Crystal record: K2Ni2O3 (P43212)

The starting structure is that of Na2Zn2O3 (P43212), with Zn replaced by Ni, and Na replaced by K.

Method
VASP relaxed the atoms and the lattice in PBE+U, with PBE PAW potentials (O, K_sv, Ni_pv), a 520 eV cutoff, Gaussian smearing of 0.05 eV, U = 6.2 eV on Ni d and 4×4×2 k-points along the computed cell's own vectors. r2SCAN was run once at that geometry, with no U, from the same starting spins. The spins are collinear and spin–orbit coupling is left out, so no moment has an orbital part. An atom's moment is the part within a sphere round it, so the atoms' moments needn't add up to the cell's. In a test, such moments on V to Ni lay typically 0.2 to 0.4 μB from measured ordered moments. In a test, a search of spin orders like the one below ended with antiparallel spins for three in four known antiferromagnets, and with parallel ones for seven in eight ferromagnets.

Computing times, on virtual CPUs of a shared Intel Xeon server
Method | k-points | Work | Runs | Total CPU time
PBE+U (VASP) | 4×4×2 | 1 cell of 28 atoms, relaxed | 10 | 51 h
r2SCAN (VASP) | 4×4×2 | 1 cell of 28 atoms, fixed geometry | 1 | 2.6 h
A total includes any relaxation, mostly from another method's geometry, and further runs for band edges, spin states, other properties or references, whose cells and meshes can differ.

The PBE+U formation energy is against the pure elements, each relaxed by the same method but with no U on Ni. It includes the fitted corrections of Wang et al. (2021) that the Materials Project uses: −0.687 eV for each O and −2.541 eV for each Ni. In a test on known compounds, such values lay typically 0.05 eV per atom from measured enthalpies, and over 0.18 in one case of ten. It doesn't show whether the crystal is stable against other compounds.

Structure
The crystal is tetragonal (P43212). Its 28-atom cell in fractional coordinates:
a, b, c = 6.228, 6.228, 10.961 Å; α, β, γ = 90°, 90°, 90°
O 0.3931 0.6069 0.75
O 0.241 0.54 0.4531
O 0.46 0.759 0.0469
O 0.759 0.46 0.9531
O 0.6069 0.3931 0.25
O 0.96 0.741 0.2031
O 0.8931 0.8931 0.5
O 0.54 0.241 0.5469
O 0.04 0.259 0.7031
O 0.259 0.04 0.2969
O 0.741 0.96 0.7969
O 0.1069 0.1069 0
K 0.7794 0.5751 0.6379
K 0.9249 0.2794 0.3879
K 0.4249 0.2206 0.8621
K 0.2206 0.4249 0.1379
K 0.0751 0.7206 0.8879
K 0.7206 0.0751 0.1121
K 0.5751 0.7794 0.3621
K 0.2794 0.9249 0.6121
Ni 0.2912 0.4233 0.6194
Ni 0.0767 0.7912 0.3694
Ni 0.4233 0.2912 0.3806
Ni 0.7912 0.0767 0.6306
Ni 0.2088 0.9233 0.1306
Ni 0.5767 0.7088 0.8806
Ni 0.9233 0.2088 0.8694
Ni 0.7088 0.5767 0.1194

Spin moments in μB, in the same order of atoms:
PBE+U: 0.00 0.04 −0.04 0.04 0.00 0.04 0.00 −0.04 0.04 −0.04 −0.04 0.00 0.00 0.00 0.00 0.00 0.00 0.00 0.00 0.00 1.73 1.73 −1.73 −1.73 −1.73 −1.73 1.73 1.73
r2SCAN: 0.00 0.04 −0.04 0.04 0.00 0.04 0.00 −0.04 0.04 −0.04 −0.04 0.00 0.00 0.00 0.00 0.00 0.00 0.00 0.00 0.00 1.55 1.55 −1.55 −1.55 −1.55 −1.55 1.55 1.55

Results
Net spin moment of the 28-atom cell: PBE+U gives 0.00 μB, r2SCAN gives 0.00 μB
Formation energy: PBE+U gives −1.161 eV/atom
Volume: PBE+U gives 15.19 Å³ per atom

In PBE+U the state given has antiparallel spins that cancel, and a gap at the computed k-points. Its spins started with sizes of 3 μB on Ni. The crystal was first relaxed from a start with parallel spins, and two other patterns of signs were then tried at that geometry. The lower lay 26 meV per atom of Ni below the first state, so it was relaxed in its turn and is the one given. The first had parallel spins, with a net moment of 16.00 μB for this cell. An order that wasn't tried may lie lower. The relaxation kept the symmetry of the atoms and their starting spins. Any distortions of under 0.02 Å were then averaged out.